Relaxed structures: PbSn3Se4

One point defect at a time was put into PbSn3Se4: Pb-on-Sn antisite (site 1 of 2); Pb vacancy; O interstitial. The perfect cell has 32 atoms. Its lattice was held, and the atoms relaxed.

A neutral Pb-on-Sn antisite (site 1 of 2) in PbSn3Se4 (Cmmm), 32-atom cell, relaxed in r2SCAN (VASP):
{"group": "Immm", "cell": {"a": 8.569, "b": 12.113, "c": 17.134}, "sites": [["Pb", "2a", 0, 0, 0], ["Pb", "2b", 0, 0.5, 0.5], ["Pb", "2c", 0, 0, 0.5], ["Pb", "4i", 0, 0, 0.2517], ["Se", "4g", 0, 0.2525, 0], ["Se", "4h", 0, 0.2498, 0.5], ["Se", "8l", 0, 0.2528, 0.25], ["Se", "8m", 0.2435, 0.5, 0.1246], ["Se", "8m", 0.2483, 0.5, 0.3731], ["Sn", "2d", 0, 0.5, 0], ["Sn", "4j", 0, 0.5, 0.2497], ["Sn", "16o", 0.2493, 0.2501, 0.1251]]}

A neutral Pb-on-Sn antisite (site 1 of 2) in PbSn3Se4 (Cmmm), 32-atom cell, relaxed in PBEsol (VASP):
{"group": "Immm", "cell": {"a": 8.47, "b": 11.968, "c": 16.916}, "sites": [["Pb", "2a", 0, 0, 0], ["Pb", "2b", 0, 0.5, 0.5], ["Pb", "2c", 0, 0, 0.5], ["Pb", "4i", 0, 0, 0.2522], ["Se", "4g", 0, 0.2526, 0], ["Se", "4h", 0, 0.2498, 0.5], ["Se", "8l", 0, 0.2529, 0.25], ["Se", "8m", 0.2431, 0.5, 0.1245], ["Se", "8m", 0.2484, 0.5, 0.3729], ["Sn", "2d", 0, 0.5, 0], ["Sn", "4j", 0, 0.5, 0.2499], ["Sn", "16o", 0.2495, 0.25, 0.1251]]}

A neutral Pb vacancy in PbSn3Se4 (Cmmm), 32-atom cell, relaxed in r2SCAN (VASP):
{"group": "Immm", "cell": {"a": 8.569, "b": 12.113, "c": 17.134}, "sites": [["Pb", "2c", 0, 0, 0.5], ["Pb", "4i", 0, 0, 0.2479], ["Se", "4g", 0, 0.251, 0], ["Se", "4h", 0, 0.2537, 0.5], ["Se", "8l", 0, 0.2524, 0.2493], ["Se", "8m", 0.2378, 0.5, 0.3748], ["Se", "8m", 0.2476, 0.5, 0.1249], ["Sn", "2b", 0, 0.5, 0.5], ["Sn", "2d", 0, 0.5, 0], ["Sn", "4j", 0, 0.5, 0.2582], ["Sn", "16o", 0.2438, 0.2486, 0.123]]}

A neutral Pb vacancy in PbSn3Se4 (Cmmm), 32-atom cell, relaxed in PBEsol (VASP):
{"group": "Immm", "cell": {"a": 8.47, "b": 11.968, "c": 16.916}, "sites": [["Pb", "2c", 0, 0, 0.5], ["Pb", "4i", 0, 0, 0.2473], ["Se", "4g", 0, 0.2505, 0], ["Se", "4h", 0, 0.2534, 0.5], ["Se", "8l", 0, 0.2525, 0.2504], ["Se", "8m", 0.241, 0.5, 0.3758], ["Se", "8m", 0.2459, 0.5, 0.1253], ["Sn", "2b", 0, 0.5, 0.5], ["Sn", "2d", 0, 0.5, 0], ["Sn", "4j", 0, 0.5, 0.2572], ["Sn", "16o", 0.2443, 0.2485, 0.1232]]}

A neutral O interstitial in PbSn3Se4 (Cmmm), 32-atom cell, relaxed in r2SCAN (VASP):
{"group": "Imm2", "cell": {"a": 8.569, "b": 17.134, "c": 12.113}, "sites": [["O", "2a", 0, 0, 0.869], ["Pb", "4d", 0, 0.1153, 0.9908], ["Pb", "4d", 0, 0.3765, 0.0085], ["Se", "4c", 0.2201, 0.5, 0.5094], ["Se", "4c", 0.2434, 0, 0.4956], ["Se", "4d", 0, 0.1208, 0.2455], ["Se", "4d", 0, 0.1435, 0.7305], ["Se", "4d", 0, 0.3637, 0.2554], ["Se", "4d", 0, 0.3804, 0.7501], ["Se", "8e", 0.2482, 0.2495, 0.4849], ["Sn", "4c", 0.2086, 0, 0.7756], ["Sn", "4c", 0.2445, 0.5, 0.7623], ["Sn", "4d", 0, 0.1275, 0.4957], ["Sn", "4d", 0, 0.3737, 0.5076], ["Sn", "8e", 0.2393, 0.2464, 0.2532]]}

A neutral O interstitial in PbSn3Se4 (Cmmm), 32-atom cell, relaxed in PBEsol (VASP):
{"group": "Imm2", "cell": {"a": 8.47, "b": 16.916, "c": 11.968}, "sites": [["O", "2a", 0, 0, 0.8668], ["Pb", "4d", 0, 0.1146, 0.9878], ["Pb", "4d", 0, 0.3767, 0.0071], ["Se", "4c", 0.2216, 0.5, 0.513], ["Se", "4c", 0.2406, 0, 0.5015], ["Se", "4d", 0, 0.1208, 0.2472], ["Se", "4d", 0, 0.143, 0.7317], ["Se", "4d", 0, 0.3684, 0.2568], ["Se", "4d", 0, 0.3777, 0.7511], ["Se", "8e", 0.2483, 0.2499, 0.4913], ["Sn", "4c", 0.2148, 0, 0.7697], ["Sn", "4c", 0.2446, 0.5, 0.7598], ["Sn", "4d", 0, 0.1277, 0.4939], ["Sn", "4d", 0, 0.3721, 0.5045], ["Sn", "8e", 0.2414, 0.2466, 0.2488]]}
